Relaxed structures: W3MoO12

In W3MoO12, every W atom was replaced by Cr or Te. Each began in the structure of W3MoO12, and the atoms and the lattice relaxed within its symmetry.

Te3MoO12 (Pmm2), held on the lattice of W3MoO12, relaxed in PBEsol:
{"group": "Pmm2", "cell": {"a": 5.303, "b": 10.603, "c": 3.956}, "sites": [["Mo", "1b", 0, 0.5, 0.0685], ["O", "1a", 0, 0, 0.4951], ["O", "1b", 0, 0.5, 0.5005], ["O", "2h", 0.5, 0.2559, 0.4957], ["O", "4i", 0.2476, 0.3774, 0.9942], ["O", "4i", 0.2505, 0.1264, 0.9961], ["Te", "1a", 0, 0, 0.9944], ["Te", "2h", 0.5, 0.2523, 0.9944]]}
